Crystal record: ScVTa2O8 (Imm2)

ScVTa2O8 was built from VTaO4 (I41md) by replacing 50% of the V by Sc in an ordered pattern.

How was it computed?
We optimised the atoms and lattice with plane-wave PBEsol in GPAW, keeping the symmetry. We then ran SCAN (VASP) on the result. For comparison we relaxed it with the machine-learned potential MACE-MPA-0.

Computing times, on virtual CPUs of a shared server
Method | k-points | One run
PBEsol (GPAW) | 7×7×7 | 5.5 min on 8 CPUs
SCAN (VASP) | 7×7×7 | not given
MACE-MPA-0 | n/a | under 1 s on 1 CPU
One run is the wall time to compute the 12-atom cell from scratch, at fixed geometry with those k-points, plus any analysis of its bands, orbitals and charges, which differs between methods.

PBEsol often misses the gap of magnetic compounds like this one. The spins were started parallel, and another order may lie lower.

Where are the atoms?
The crystal is orthorhombic (Imm2). Its primitive cell in POSCAR format:
ScVTa2O8
1.0
3.349 -3.3209 3.0743
-3.349 3.3209 3.0743
-3.349 -3.3209 -3.0743
O Sc V Ta
8 1 1 2
Direct
0.4944 0.6865 0.1921
0.0023 0.1987 0.1964
0.0323 0.7345 0.2978
0.5609 0.2599 0.301
0.4367 0.7345 0.7022
0.9588 0.2599 0.699
0.4944 0.3023 0.8079
0.0023 0.806 0.8036
0.5008 0.0008 0.5
0.7487 0.7487 0
0.0088 0.5088 0.5
0.2595 0.2595 0

What does the calculation predict?
Property | Method and value
Formation energy (eV/atom) | PBEsol gives −2.903
Spin moment per atom (μB) | PBEsol gives 0.17, SCAN gives 0.17
Volume per atom (Å³) | PBEsol gives 11.40, MACE-MPA-0 gives 11.89
Bulk modulus (GPa) | MACE-MPA-0 gives 200

It has no band gap in PBEsol, and the states at the Fermi level are mainly V d.

What is known of its stability?
At 0 K, MACE-MPA-0 finds no imaginary vibration at the zone centre. Its PBEsol energy of mixing from VTaO4 and ScTaO4 in the I41md structure is +24 meV/atom.